Crystal record: RuCo2NiSi2 (P3m1)

The starting structure is that of Ni2Si (P6_3/mmc), with 1/2 of the Ni replaced by Co and 1/4 of the Ni replaced by Ru in one ordered arrangement.

How was it computed?
PBEsol: plane-wave DFT (VASP), gave the structure
HSE06: hybrid DFT (our DFT code), relaxed for itself

Computing times, on virtual CPUs of a shared AMD EPYC server
Method | k-points | One run
PBEsol (VASP) | 11×11×7 | not given
r2SCAN (our DFT code) | 11×11×7 | 69 s on 1 CPU
HSE03 (our DFT code) | 9×9×6 | 88 s on 8 CPUs
HSE06 (our DFT code) | 9×9×6 | 71 s on 8 CPUs
PBEsol+DMFT (w2dynamics) | 14×14×10 | not given
One run is the wall time to compute the 6-atom cell from scratch, at fixed geometry with those k-points, plus any analysis of its bands, orbitals and charges, which differs between methods. DMFT's k-points and times are for primitive cells, which can have fewer atoms, and one run covers its bands and all the iterations of its loop.

The anisotropy is the energy with the spins across an axis, as a mean over such directions, less that with them along it. Here that axis is the crystal's main axis of symmetry. It is the spin-orbit part alone, with no dipolar or shape energy, for a perfectly ordered crystal at 0 K, from the magnetic force theorem on a finer k-mesh than the one listed (in the first method, 19×19×13). In tests on 17 metals, PBEsol gave the measured sign for 16, but came within a factor of two for only 10. HSE06 tends to make a metal's bands too wide and its moments too large, so a GGA is often nearer to measurement. The spins were started parallel, and another order may lie lower.

Where are the atoms?
The crystal is trigonal (P3m1). Its primitive cell in POSCAR format:
RuCo2NiSi2
1.0
3.9476 0 0
-1.9738 3.4187 0
0 0 4.9051
Si Co Ni Ru
2 2 1 1
Direct
0 0 0.3022
0.6667 0.3333 0.681
0.6667 0.3333 0.2002
0.3333 0.6667 0.4981
0.3333 0.6667 0.0135
0 0 0.805

What does the calculation predict?
Property | PBEsol | HSE06
Formation energy (eV/atom) | −0.457 | n/a
Spin moment per atom (μB) | 0.14 | 0.66
Volume per atom (Å³) | 11.03 | n/a
Magnetocrystalline anisotropy (positive for an easy axis), in meV/atom | −0.015 | n/a

It has no band gap in PBEsol, and the states at the Fermi level are mainly Co d and Ni d. It has none in HSE03 or HSE06 either. GAM in the program VASP disagrees on the formation energy, giving −0.731 eV/atom. Dynamical mean-field theory (PBEsol+DMFT in w2dynamics; U = 7.3 eV and J = 0.88 eV on Co d; U = 8.5 eV and J = 0.93 eV on Ni d; U = 4.7 eV and J = 0.62 eV on Ru d) describes the paramagnet at 600 K. Such results depend on U and J. The paramagnet is a Fermi liquid. It has a mass enhancement of 1.6 and no large unscreened d moment.

What is known of its stability?
At 0 K, PBEsol in our DFT code finds no imaginary vibration at the zone centre, though the machine-learned potential PET-OMat-S finds a vibration that is very soft or unstable.